Relaxed structures: CuHg2GaSe4

Shear strain was applied to CuHg2GaSe4 between [110] and [001]. The strain is the decrease of the right angle between them, in hundredths of a radian. Only the atoms relaxed in the strained cells.

CuHg2GaSe4 (I-4), relaxed in LDA (VASP):
{"group": "I-4", "cell": {"a": 5.83, "c": 11.41}, "sites": [["Cu", "2a", 0, 0, 0], ["Ga", "2c", 0, 0.5, 0.25], ["Hg", "2b", 0, 0, 0.5], ["Hg", "2d", 0, 0.5, 0.75], ["Se", "8g", 0.2121, 0.2465, 0.1222]]}

CuHg2GaSe4 (I-4), relaxed in GAM (VASP):
{"group": "I-4", "cell": {"a": 6.128, "c": 12.015}, "sites": [["Cu", "2a", 0, 0, 0], ["Ga", "2c", 0, 0.5, 0.25], ["Hg", "2b", 0, 0, 0.5], ["Hg", "2d", 0, 0.5, 0.75], ["Se", "8g", 0.2109, 0.2522, 0.1247]]}

CuHg2GaSe4 (I-4), relaxed in HISS+SOC (our DFT code):
{"group": "I-4", "cell": {"a": 5.859, "c": 11.59}, "sites": [["Cu", "2a", 0, 0, 0], ["Ga", "2c", 0, 0.5, 0.25], ["Hg", "2b", 0, 0, 0.5], ["Hg", "2d", 0, 0.5, 0.75], ["Se", "8g", 0.2177, 0.2528, 0.1253]]}

CuHg2GaSe4 (I-4), relaxed in AM05 (SIESTA):
{"group": "I-4", "cell": {"a": 5.931, "c": 11.688}, "sites": [["Cu", "2a", 0, 0, 0], ["Ga", "2c", 0, 0.5, 0.25], ["Hg", "2b", 0, 0, 0.5], ["Hg", "2d", 0, 0.5, 0.75], ["Se", "8g", 0.2153, 0.2477, 0.123]]}

CuHg2GaSe4 (I-4), +0.75% shear strain between [110] and [001], relaxed in r2SCAN (our DFT code):
8
Lattice="0.0217 5.7778 -4.1919 0.0217 5.7778 4.1919 4.1701 -5.7621 0" pbc="T T T"
Se 0.169 4.356 -2.261
Ga 2.108 2.896 -2.095
Se 1.931 1.432 -0.159
Cu 0.004 0 -0.002
Hg 0.028 5.778 0.004
Se 2.285 7.212 0.157
Hg 2.115 2.897 2.093
Se 4.023 -1.413 2.263

CuHg2GaSe4 (I-4), +0.75% shear strain between [110] and [001], relaxed in PBEsol (our DFT code):
8
Lattice="0.0216 5.7519 -4.158 0.0216 5.7519 4.158 4.1364 -5.7363 0" pbc="T T T"
Se 0.153 4.347 -2.247
Ga 2.091 2.884 -2.078
Se 1.912 1.414 -0.142
Cu 0.004 0 -0.002
Hg 0.028 5.752 0.004
Se 2.27 7.168 0.141
Hg 2.097 2.884 2.076
Se 4.006 -1.395 2.248

CuHg2GaSe4 (I-4), +0.75% shear strain between [110] and [001], relaxed in GAM (VASP):
8
Lattice="0.0225 6.0084 -4.3328 0.0225 6.0084 4.3328 4.3104 -5.9921 0" pbc="T T T"
Se 0.191 4.511 -2.327
Ga 2.179 3.012 -2.166
Se 2.011 1.507 -0.178
Cu 0.004 0 -0.001
Hg 0.027 6.008 0
Se 2.352 7.515 0.179
Hg 2.181 3.012 2.167
Se 4.143 -1.483 2.325

CuHg2GaSe4 (I-4), +0.75% shear strain between [110] and [001], relaxed in HISS+SOC (our DFT code):
8
Lattice="0.0215 5.794 -4.1432 0.0215 5.794 4.1432 4.1217 -5.7783 0" pbc="T T T"
Se 0.156 4.346 -2.192
Ga 2.082 2.905 -2.072
Se 1.951 1.459 -0.147
Cu 0.005 -0.001 -0.001
Hg 0.028 5.795 0.005
Se 2.217 7.254 0.145
Hg 2.09 2.905 2.069
Se 3.986 -1.44 2.194

CuHg2GaSe4 (I-4), +1.5% shear strain between [110] and [001], relaxed in r2SCAN (our DFT code):
8
Lattice="0.0435 5.7778 -4.1919 0.0435 5.7778 4.1919 4.1484 -5.7465 0" pbc="T T T"
Se 0.18 4.359 -2.261
Ga 2.119 2.904 -2.095
Se 1.932 1.439 -0.16
Cu 0.009 0 -0.004
Hg 0.056 5.778 0.009
Se 2.308 7.221 0.156
Hg 2.133 2.906 2.09
Se 4.011 -1.401 2.264

CuHg2GaSe4 (I-4), +1.5% shear strain between [110] and [001], relaxed in PBEsol (our DFT code):
8
Lattice="0.0431 5.7519 -4.158 0.0431 5.7519 4.158 4.1148 -5.7207 0" pbc="T T T"
Se 0.163 4.35 -2.246
Ga 2.103 2.891 -2.078
Se 1.913 1.421 -0.142
Cu 0.009 0 -0.003
Hg 0.056 5.752 0.007
Se 2.293 7.177 0.14
Hg 2.115 2.892 2.074
Se 3.995 -1.382 2.248

CuHg2GaSe4 (I-4), +1.5% shear strain between [110] and [001], relaxed in GAM (VASP):
8
Lattice="0.045 6.0084 -4.3328 0.045 6.0084 4.3328 4.2879 -5.9758 0" pbc="T T T"
Se 0.203 4.513 -2.327
Ga 2.192 3.02 -2.166
Se 2.014 1.515 -0.179
Cu 0.007 0 -0.001
Hg 0.054 6.008 0.001
Se 2.378 7.523 0.179
Hg 2.197 3.021 2.167
Se 4.133 -1.469 2.325

CuHg2GaSe4 (I-4), +1.5% shear strain between [110] and [001], relaxed in HISS+SOC (our DFT code):
8
Lattice="0.043 5.794 -4.1432 0.043 5.794 4.1432 4.1002 -5.7626 0" pbc="T T T"
Se 0.164 4.347 -2.194
Ga 2.092 2.913 -2.072
Se 1.955 1.468 -0.146
Cu 0.014 -0.001 -0.003
Hg 0.058 5.794 0.005
Se 2.243 7.261 0.146
Hg 2.103 2.912 2.071
Se 3.973 -1.425 2.193

CuHg2GaSe4 (I-4), +2.25% shear strain between [110] and [001], relaxed in r2SCAN (our DFT code):
8
Lattice="0.0652 5.7778 -4.1919 0.0652 5.7778 4.1919 4.1267 -5.7308 0" pbc="T T T"
Se 0.191 4.362 -2.26
Ga 2.131 2.911 -2.095
Se 1.934 1.445 -0.16
Cu 0.013 0 -0.005
Hg 0.085 5.778 0.013
Se 2.331 7.23 0.155
Hg 2.152 2.915 2.087
Se 4 -1.388 2.264

CuHg2GaSe4 (I-4), +2.25% shear strain between [110] and [001], relaxed in PBEsol (our DFT code):
8
Lattice="0.0647 5.7519 -4.158 0.0647 5.7519 4.158 4.0933 -5.7051 0" pbc="T T T"
Se 0.175 4.352 -2.246
Ga 2.115 2.898 -2.077
Se 1.914 1.428 -0.143
Cu 0.014 0 -0.005
Hg 0.083 5.752 0.01
Se 2.316 7.186 0.139
Hg 2.133 2.902 2.072
Se 3.984 -1.369 2.249

CuHg2GaSe4 (I-4), +2.25% shear strain between [110] and [001], relaxed in LDA (VASP):
8
Lattice="0.0642 5.705 -4.1225 0.0642 5.705 4.1225 4.0583 -5.6586 0" pbc="T T T"
Se 0.174 4.318 -2.23
Ga 2.096 2.874 -2.059
Se 1.894 1.415 -0.143
Cu 0.014 0 -0.005
Hg 0.083 5.705 0.01
Se 2.3 7.126 0.139
Hg 2.114 2.878 2.053
Se 3.948 -1.356 2.234

CuHg2GaSe4 (I-4), +2.25% shear strain between [110] and [001], relaxed in GAM (VASP):
8
Lattice="0.0674 6.0084 -4.3328 0.0674 6.0084 4.3328 4.2654 -5.9595 0" pbc="T T T"
Se 0.216 4.516 -2.325
Ga 2.206 3.028 -2.167
Se 2.017 1.523 -0.18
Cu 0.008 0 0
Hg 0.08 6.008 0.007
Se 2.403 7.531 0.176
Hg 2.215 3.03 2.163
Se 4.123 -1.456 2.326

CuHg2GaSe4 (I-4), +2.25% shear strain between [110] and [001], relaxed in r2SCAN+rVV10 (our DFT code):
8
Lattice="0.0649 5.7392 -4.1709 0.0649 5.7392 4.1709 4.106 -5.6926 0" pbc="T T T"
Se 0.188 4.337 -2.248
Ga 2.119 2.891 -2.084
Se 1.923 1.432 -0.158
Cu 0.013 0 -0.006
Hg 0.086 5.739 0.016
Se 2.32 7.18 0.151
Hg 2.143 2.896 2.074
Se 3.982 -1.379 2.255

CuHg2GaSe4 (I-4), +2.25% shear strain between [110] and [001], relaxed in HISS+SOC (our DFT code):
8
Lattice="0.0645 5.794 -4.1432 0.0645 5.794 4.1432 4.0787 -5.7469 0" pbc="T T T"
Se 0.173 4.349 -2.194
Ga 2.102 2.922 -2.072
Se 1.958 1.477 -0.146
Cu 0.021 -0.001 -0.005
Hg 0.087 5.795 0.007
Se 2.267 7.269 0.146
Hg 2.118 2.919 2.071
Se 3.961 -1.411 2.193

CuHg2GaSe4 (I-4), +2.25% shear strain between [110] and [001], relaxed in AM05 (SIESTA):
8
Lattice="0.0653 5.8442 -4.1942 0.0653 5.8442 4.1942 4.1289 -5.7966 0" pbc="T T T"
Se 0.17 4.416 -2.248
Ga 2.132 2.945 -2.098
Se 1.945 1.459 -0.139
Cu 0.014 -0.002 -0.004
Hg 0.083 5.846 0.015
Se 2.322 7.308 0.132
Hg 2.152 2.947 2.087
Se 4.025 -1.4 2.255
